Relaxed structures: LaTaO4

Films of LaTaO4 with (110) faces were cut to different thicknesses. Each has the bulk's composition, and bare surfaces. The in-plane lattice was held at the bulk's, and all atoms relaxed.

The (110) surface of LaTaO4 (Cmc21), 3.8 Å film, relaxed in HSE06:
12
Lattice="5.637 0 0 0 7.6573 0 0 0 16.1392" pbc="T T F"
O 0.449 6.518 6.421
La 2.407 5.152 7.133
O 3.806 3.012 7.28
O 3.597 0.182 7.559
O 1.308 3.171 7.574
Ta 5.424 6.941 8.037
Ta 2.605 1.748 8.102
O 0.778 0.85 8.58
O 4.126 5.518 8.565
O 0.988 5.677 8.859
La 5.225 3.536 9.006
O 3.268 2.171 9.718

The (110) surface of LaTaO4 (Cmc21), 3.8 Å film, relaxed in PBEsol:
12
Lattice="5.6024 0 0 0 7.5921 0 0 0 16.1392" pbc="T T F"
O 0.452 6.464 6.436
La 2.41 5.136 7.134
O 3.805 2.987 7.267
O 3.537 0.139 7.534
O 1.297 3.157 7.53
Ta 2.584 1.735 8.079
Ta 5.385 6.88 8.061
O 0.736 0.883 8.605
O 4.098 5.458 8.61
O 1.004 5.627 8.872
La 5.211 3.479 9.005
O 3.253 2.151 9.704

The (110) surface of LaTaO4 (Cmc21), 3.8 Å film, relaxed in r2SCAN:
12
Lattice="5.649 0 0 0 7.6172 0 0 0 16.1392" pbc="T T F"
O 0.431 6.488 6.432
La 2.441 5.166 7.128
O 3.838 2.978 7.268
O 3.562 0.14 7.547
O 1.323 3.17 7.532
Ta 2.606 1.741 8.079
Ta 5.431 6.903 8.061
O 0.737 0.886 8.592
O 4.148 5.474 8.607
O 1.014 5.666 8.871
La 5.265 3.478 9.011
O 3.255 2.155 9.708

The (110) surface of LaTaO4 (Cmc21), 7.6 Å film, relaxed in HSE06:
24
Lattice="5.637 0 0 0 7.6573 0 0 0 19.945" pbc="T T F"
O 5.177 5.976 6.451
La 2.869 5.034 7.037
O 1.468 3.23 7.433
O 0.999 0.643 7.553
O 3.982 2.974 7.586
O 3.663 0.174 7.752
Ta 2.582 1.752 8.039
Ta 5.424 6.914 7.988
O 1.254 5.76 8.686
O 4.186 5.473 8.873
La 5.606 3.631 9.23
O 2.406 1.958 9.847
O 5.225 0.105 10.098
La 2.787 6.089 10.715
O 1.368 4.248 11.072
O 4.073 3.96 11.259
Ta 5.4 0.311 11.906
Ta 2.606 2.806 11.957
O 0.845 1.889 12.193
O 3.818 1.42 12.392
O 1.164 6.746 12.359
O 4.287 6.49 12.512
La 0.05 4.687 12.908
O 2.358 3.744 13.493

The (110) surface of LaTaO4 (Cmc21), 7.6 Å film, relaxed in PBEsol:
24
Lattice="5.6024 0 0 0 7.5921 0 0 0 19.945" pbc="T T F"
O 5.139 5.882 6.452
La 2.869 4.984 7.042
O 1.459 3.203 7.447
O 0.969 0.645 7.528
O 3.984 2.913 7.588
O 3.59 0.096 7.768
Ta 5.396 6.831 7.994
Ta 2.567 1.719 8.053
O 1.266 5.703 8.693
O 4.173 5.381 8.89
La 5.584 3.557 9.264
O 2.378 1.927 9.871
O 5.179 0.119 10.074
La 2.782 6.08 10.681
O 1.372 4.256 11.055
O 4.067 3.935 11.252
Ta 5.369 0.326 11.892
Ta 2.595 2.806 11.951
O 0.789 1.949 12.177
O 3.77 1.401 12.417
O 1.183 6.725 12.357
O 4.26 6.435 12.498
La 0.068 4.654 12.903
O 2.338 3.755 13.493

The (110) surface of LaTaO4 (Cmc21), 7.6 Å film, relaxed in r2SCAN:
24
Lattice="5.649 0 0 0 7.6172 0 0 0 19.945" pbc="T T F"
O 5.214 5.918 6.444
La 2.879 5.01 7.031
O 1.482 3.212 7.448
O 0.969 0.655 7.54
O 4.004 2.909 7.582
O 3.622 0.098 7.751
Ta 2.587 1.714 8.042
Ta 5.441 6.857 7.987
O 1.266 5.741 8.69
O 4.212 5.411 8.883
La 5.618 3.548 9.259
O 2.406 1.903 9.861
O 5.231 0.149 10.084
La 2.793 6.122 10.686
O 1.388 4.258 11.062
O 4.091 3.928 11.255
Ta 5.412 0.338 11.903
Ta 2.616 2.812 11.958
O 0.798 1.955 12.194
O 3.794 1.397 12.405
O 1.18 6.76 12.363
O 4.307 6.458 12.497
La 0.054 4.659 12.914
O 2.39 3.751 13.501

The (110) surface of LaTaO4 (Cmc21), 11.4 Å film, relaxed in HSE06:
36
Lattice="5.637 0 0 0 7.6573 0 0 0 23.7507" pbc="T T F"
O 4.879 6.566 6.532
La 2.795 5.372 7.013
O 1.377 3.209 7.154
O 1.63 0.343 7.53
O 3.868 3.455 7.527
Ta 2.579 2 7.922
Ta 5.458 7.165 8.158
O 4.368 1.083 8.308
O 1.145 5.665 8.634
O 4.085 5.949 8.916
La 5.543 3.712 9.156
O 1.988 2.313 9.629
O 0.257 7.575 10.319
La 2.47 6.324 10.715
O 3.959 3.863 10.99
O 1.326 4.346 11.287
O 3.521 1.091 11.551
Ta 2.542 2.773 11.681
Ta 5.36 0.322 12.07
O 0.703 2.004 12.2
O 4.144 6.406 12.463
O 1.141 6.889 12.761
La 5.288 4.427 13.035
O 3.076 3.177 13.431
O 4.807 0.782 14.122
La 2.724 7.04 14.595
O 1.266 4.802 14.834
O 3.964 5.087 15.117
O 1.549 2.011 15.442
Ta 2.639 3.586 15.593
Ta 5.397 1.094 15.829
O 4.448 2.752 16.221
O 1.049 7.297 16.224
O 4.195 7.543 16.597
La 5.614 5.38 16.737
O 2.061 4.186 17.218

The (110) surface of LaTaO4 (Cmc21), 11.4 Å film, relaxed in PBEsol:
36
Lattice="5.6024 0 0 0 7.5921 0 0 0 23.7507" pbc="T T F"
O 4.828 6.545 6.537
La 2.772 5.36 7.014
O 1.347 3.205 7.171
O 1.656 0.32 7.506
O 3.853 3.442 7.495
Ta 2.569 1.994 7.922
Ta 5.436 7.117 8.174
O 4.378 1.123 8.358
O 1.149 5.617 8.653
O 4.061 5.896 8.922
La 5.498 3.674 9.159
O 1.965 2.284 9.635
O 0.269 7.515 10.321
La 2.459 6.268 10.715
O 3.925 3.871 10.987
O 1.29 4.313 11.266
O 3.486 1.067 11.528
Ta 2.517 2.755 11.674
Ta 5.319 0.313 12.077
O 0.685 2.001 12.223
O 4.091 6.347 12.485
O 1.124 6.789 12.764
La 5.26 4.392 13.036
O 3.07 3.145 13.43
O 4.766 0.784 14.116
La 2.697 6.987 14.592
O 1.26 4.765 14.829
O 3.95 5.043 15.098
O 1.577 1.945 15.393
Ta 2.635 3.543 15.576
Ta 5.37 1.074 15.829
O 4.457 2.748 16.245
O 1.052 7.218 16.255
O 4.148 7.456 16.579
La 5.574 5.3 16.737
O 2.027 4.115 17.214

The (110) surface of LaTaO4 (Cmc21), 11.4 Å film, relaxed in r2SCAN:
36
Lattice="5.649 0 0 0 7.6172 0 0 0 23.7507" pbc="T T F"
O 4.896 6.547 6.513
La 2.781 5.365 6.982
O 1.363 3.172 7.143
O 1.67 0.307 7.512
O 3.868 3.443 7.488
Ta 2.591 1.983 7.908
Ta 5.474 7.121 8.154
O 4.411 1.103 8.323
O 1.142 5.618 8.63
O 4.092 5.918 8.899
La 5.539 3.655 9.151
O 2.001 2.282 9.622
O 0.256 7.536 10.317
La 2.483 6.294 10.703
O 3.953 3.866 10.984
O 1.316 4.323 11.273
O 3.524 1.08 11.546
Ta 2.543 2.764 11.679
Ta 5.367 0.315 12.072
O 0.699 1.998 12.205
O 4.14 6.372 12.478
O 1.129 6.829 12.766
La 5.307 4.402 13.048
O 3.08 3.16 13.434
O 4.826 0.797 14.128
La 2.714 7.041 14.6
O 1.267 4.777 14.852
O 3.966 5.078 15.121
O 1.586 1.975 15.428
Ta 2.649 3.575 15.597
Ta 5.415 1.095 15.843
O 4.495 2.772 16.238
O 1.044 7.253 16.263
O 4.188 7.524 16.608
La 5.606 5.33 16.769
O 2.071 4.149 17.237
